Relaxed structures: NbN

In strained NbN, one N atom in 27 was replaced by C or P. All runs used one cell of 54 atoms, in which the atoms and the lattice normal to the strained plane relaxed.

C substituting for N in NbN (P-6m2), under -0.5% of biaxial strain in the (0001) plane, 1 in 27, relaxed in PBE:
{"group": "P-6m2", "cell": {"a": 8.835, "c": 8.662}, "sites": [["C", "1a", 0, 0, 0], ["N", "1c", "1/3", "2/3", 0], ["N", "1e", "2/3", "1/3", 0], ["N", "2g", 0, 0, 0.3341], ["N", "2h", "1/3", "2/3", 0.3334], ["N", "2i", "2/3", "1/3", 0.3332], ["N", "6l", 0, 0.3342, 0], ["N", "12o", 0.334, 0.0006, 0.3339], ["Nb", "3k", 0.1109, 0.5554, 0.5], ["Nb", "3k", 0.1111, 0.2222, 0.5], ["Nb", "3k", 0.4447, 0.2223, 0.5], ["Nb", "6n", 0.111, 0.5555, 0.1667], ["Nb", "6n", 0.1112, 0.2223, 0.1663], ["Nb", "6n", 0.4445, 0.2222, 0.1666]]}

P substituting for N in NbN (P-6m2), under -0.5% of biaxial strain in the (0001) plane, 1 in 27, relaxed in PBE:
{"group": "P-6m2", "cell": {"a": 8.835, "c": 8.735}, "sites": [["N", "1c", "1/3", "2/3", 0], ["N", "1e", "2/3", "1/3", 0], ["N", "2g", 0, 0, 0.3369], ["N", "2h", "1/3", "2/3", 0.334], ["N", "2i", "2/3", "1/3", 0.3323], ["N", "6l", 0.0015, 0.3364, 0], ["N", "12o", 0.336, 0.0015, 0.3354], ["Nb", "3k", 0.1108, 0.2215, 0.5], ["Nb", "3k", 0.1109, 0.5555, 0.5], ["Nb", "3k", 0.4454, 0.2227, 0.5], ["Nb", "6n", 0.1111, 0.5556, 0.1668], ["Nb", "6n", 0.1168, 0.2337, 0.1735], ["Nb", "6n", 0.4444, 0.2222, 0.1665], ["P", "1a", 0, 0, 0]]}
